Relaxed structures: Zr3Te2

In Zr3Te2, one Te atom in 10 was replaced by Se, Br or I. All runs used one cell of 25 atoms, in which the atoms and the lattice relaxed.

Zr3Te2 (I4/mmm), relaxed in rVV10 (our DFT code):
{"group": "I4/mmm", "cell": {"a": 3.782, "c": 18.404}, "sites": [["Te", "4e", 0, 0, 0.1671], ["Zr", "2a", 0, 0, 0], ["Zr", "4e", 0, 0, 0.4038]]}

Zr3Te2 (I4/mmm), relaxed in BEEF-vdW (VASP):
{"group": "I4/mmm", "cell": {"a": 3.768, "c": 18.713}, "sites": [["Te", "4e", 0, 0, 0.1634], ["Zr", "2a", 0, 0, 0], ["Zr", "4e", 0, 0, 0.4058]]}

Zr3Te2 (I4/mmm), relaxed in HSE06+D3(BJ) (our DFT code):
{"group": "I4/mmm", "cell": {"a": 3.684, "c": 17.108}, "sites": [["Te", "4e", 0, 0, 0.1749], ["Zr", "2a", 0, 0, 0], ["Zr", "4e", 0, 0, 0.3961]]}

Se substituting for Te in Zr3Te2 (I4/mmm), 1 in 10, relaxed in r2SCAN+D3(BJ) (our DFT code):
{"group": "I4", "cell": {"a": 8.349, "c": 17.996}, "sites": [["Se", "2a", 0, 0, 0.2465], ["Te", "2a", 0, 0, 0.5687], ["Te", "8c", 0.0983, 0.6989, 0.7312], ["Te", "8c", 0.0996, 0.7013, 0.0679], ["Zr", "2a", 0, 0, 0.4017], ["Zr", "2a", 0, 0, 0.8005], ["Zr", "2a", 0, 0, 0.9972], ["Zr", "8c", 0.0989, 0.7057, 0.2995], ["Zr", "8c", 0.0989, 0.6987, 0.8993], ["Zr", "8c", 0.0995, 0.7, 0.4984]]}

Se substituting for Te in Zr3Te2 (I4/mmm), 1 in 10, relaxed in rVV10 (our DFT code):
{"group": "I4", "cell": {"a": 8.426, "c": 18.353}, "sites": [["Se", "2a", 0, 0, 0.4469], ["Te", "2a", 0, 0, 0.7683], ["Te", "8c", 0.0987, 0.6989, 0.9315], ["Te", "8c", 0.0996, 0.7011, 0.2675], ["Zr", "2a", 0, 0, 0.0027], ["Zr", "2a", 0, 0, 0.1952], ["Zr", "2a", 0, 0, 0.6019], ["Zr", "8c", 0.0988, 0.6987, 0.0993], ["Zr", "8c", 0.099, 0.7053, 0.5018], ["Zr", "8c", 0.0996, 0.7, 0.6962]]}

Se substituting for Te in Zr3Te2 (I4/mmm), 1 in 10, relaxed in BEEF-vdW (VASP):
{"group": "I4", "cell": {"a": 8.394, "c": 18.686}, "sites": [["Se", "2a", 0, 0, 0.251], ["Te", "2a", 0, 0, 0.5647], ["Te", "8c", 0.0986, 0.6988, 0.7353], ["Te", "8c", 0.0996, 0.7007, 0.0634], ["Zr", "2a", 0, 0, 0.4021], ["Zr", "2a", 0, 0, 0.8048], ["Zr", "2a", 0, 0, 0.9931], ["Zr", "8c", 0.0986, 0.6987, 0.8992], ["Zr", "8c", 0.099, 0.7053, 0.3041], ["Zr", "8c", 0.0998, 0.7002, 0.494]]}

Se substituting for Te in Zr3Te2 (I4/mmm), 1 in 10, relaxed in HSE06+D3(BJ) (our DFT code):
{"group": "I4", "cell": {"a": 8.212, "c": 17.019}, "sites": [["Se", "2a", 0, 0, 0.4377], ["Te", "2a", 0, 0, 0.7758], ["Te", "8c", 0.0974, 0.6993, 0.924], ["Te", "8c", 0.0996, 0.7027, 0.2761], ["Zr", "2a", 0, 0, 0.202], ["Zr", "2a", 0, 0, 0.601], ["Zr", "2a", 0, 0, 0.9954], ["Zr", "8c", 0.0988, 0.7061, 0.4934], ["Zr", "8c", 0.0989, 0.6996, 0.704], ["Zr", "8c", 0.0994, 0.6987, 0.0995]]}

Br substituting for Te in Zr3Te2 (I4/mmm), 1 in 10, relaxed in r2SCAN+D3(BJ) (our DFT code):
{"group": "I4", "cell": {"a": 8.348, "c": 18.083}, "sites": [["Br", "2a", 0, 0, 0.4411], ["Te", "2a", 0, 0, 0.7675], ["Te", "8c", 0.0996, 0.7009, 0.2672], ["Te", "8c", 0.1019, 0.6991, 0.9317], ["Zr", "2a", 0, 0, 0.0016], ["Zr", "2a", 0, 0, 0.1968], ["Zr", "2a", 0, 0, 0.6009], ["Zr", "8c", 0.0996, 0.7004, 0.6974], ["Zr", "8c", 0.0997, 0.7001, 0.5022], ["Zr", "8c", 0.0999, 0.6997, 0.0996]]}

Br substituting for Te in Zr3Te2 (I4/mmm), 1 in 10, relaxed in rVV10 (our DFT code):
{"group": "I4", "cell": {"a": 8.429, "c": 18.41}, "sites": [["Br", "2a", 0, 0, 0.441], ["Te", "2a", 0, 0, 0.7674], ["Te", "8c", 0.0996, 0.7008, 0.267], ["Te", "8c", 0.1025, 0.699, 0.9319], ["Zr", "2a", 0, 0, 0.0034], ["Zr", "2a", 0, 0, 0.195], ["Zr", "2a", 0, 0, 0.6011], ["Zr", "8c", 0.0996, 0.7004, 0.6955], ["Zr", "8c", 0.0998, 0.6996, 0.5042], ["Zr", "8c", 0.0999, 0.7, 0.0995]]}

Br substituting for Te in Zr3Te2 (I4/mmm), 1 in 10, relaxed in BEEF-vdW (VASP):
{"group": "I4", "cell": {"a": 8.399, "c": 18.735}, "sites": [["Br", "2a", 0, 0, 0.4446], ["Te", "2a", 0, 0, 0.7638], ["Te", "8c", 0.0997, 0.7004, 0.2631], ["Te", "8c", 0.1025, 0.6991, 0.9356], ["Zr", "2a", 0, 0, 0.0055], ["Zr", "2a", 0, 0, 0.1931], ["Zr", "2a", 0, 0, 0.6012], ["Zr", "8c", 0.0998, 0.7005, 0.6934], ["Zr", "8c", 0.0998, 0.6993, 0.5064], ["Zr", "8c", 0.1, 0.7001, 0.0995]]}

Br substituting for Te in Zr3Te2 (I4/mmm), 1 in 10, relaxed in HSE06+D3(BJ) (our DFT code):
{"group": "I4", "cell": {"a": 8.216, "c": 17.042}, "sites": [["Br", "2a", 0, 0, 0.4334], ["Te", "2a", 0, 0, 0.7753], ["Te", "8c", 0.0995, 0.7022, 0.2756], ["Te", "8c", 0.0999, 0.6994, 0.9241], ["Zr", "2a", 0, 0, 0.2014], ["Zr", "2a", 0, 0, 0.6006], ["Zr", "2a", 0, 0, 0.9962], ["Zr", "8c", 0.099, 0.7002, 0.7033], ["Zr", "8c", 0.0995, 0.6989, 0.0997], ["Zr", "8c", 0.0996, 0.7017, 0.4957]]}

I substituting for Te in Zr3Te2 (I4/mmm), 1 in 10, relaxed in r2SCAN+D3(BJ) (our DFT code):
{"group": "I4", "cell": {"a": 8.375, "c": 18.174}, "sites": [["I", "2a", 0, 0, 0.4305], ["Te", "2a", 0, 0, 0.7664], ["Te", "8c", 0.0999, 0.7, 0.2664], ["Te", "8c", 0.1019, 0.7002, 0.9333], ["Zr", "2a", 0, 0, 0.0028], ["Zr", "2a", 0, 0, 0.197], ["Zr", "2a", 0, 0, 0.5999], ["Zr", "8c", 0.0999, 0.7004, 0.6973], ["Zr", "8c", 0.1002, 0.6972, 0.5037], ["Zr", "8c", 0.1006, 0.7006, 0.1001]]}

I substituting for Te in Zr3Te2 (I4/mmm), 1 in 10, relaxed in rVV10 (our DFT code):
{"group": "I4", "cell": {"a": 8.455, "c": 18.493}, "sites": [["I", "2a", 0, 0, 0.4301], ["Te", "2a", 0, 0, 0.7663], ["Te", "8c", 0.0999, 0.6998, 0.2664], ["Te", "8c", 0.1019, 0.7002, 0.9335], ["Zr", "2a", 0, 0, 0.0048], ["Zr", "2a", 0, 0, 0.1954], ["Zr", "2a", 0, 0, 0.6], ["Zr", "8c", 0.0999, 0.7004, 0.6953], ["Zr", "8c", 0.1002, 0.6972, 0.5056], ["Zr", "8c", 0.1007, 0.7008, 0.1001]]}

I substituting for Te in Zr3Te2 (I4/mmm), 1 in 10, relaxed in BEEF-vdW (VASP):
{"group": "I4", "cell": {"a": 8.425, "c": 18.77}, "sites": [["I", "2a", 0, 0, 0.4332], ["Te", "2a", 0, 0, 0.7628], ["Te", "8c", 0.0999, 0.6998, 0.263], ["Te", "8c", 0.1019, 0.7002, 0.9368], ["Zr", "2a", 0, 0, 0.0066], ["Zr", "2a", 0, 0, 0.1937], ["Zr", "2a", 0, 0, 0.5999], ["Zr", "8c", 0.1, 0.7003, 0.6935], ["Zr", "8c", 0.1001, 0.6972, 0.5074], ["Zr", "8c", 0.1007, 0.701, 0.1002]]}

I substituting for Te in Zr3Te2 (I4/mmm), 1 in 10, relaxed in HSE06+D3(BJ) (our DFT code):
{"group": "I4", "cell": {"a": 8.237, "c": 17.146}, "sites": [["I", "2a", 0, 0, 0.4242], ["Te", "2a", 0, 0, 0.7746], ["Te", "8c", 0.0999, 0.7003, 0.2743], ["Te", "8c", 0.1012, 0.7002, 0.9252], ["Zr", "2a", 0, 0, 0.202], ["Zr", "2a", 0, 0, 0.6003], ["Zr", "2a", 0, 0, 0.9972], ["Zr", "8c", 0.0998, 0.7003, 0.7032], ["Zr", "8c", 0.1002, 0.6979, 0.4977], ["Zr", "8c", 0.1004, 0.7, 0.1]]}
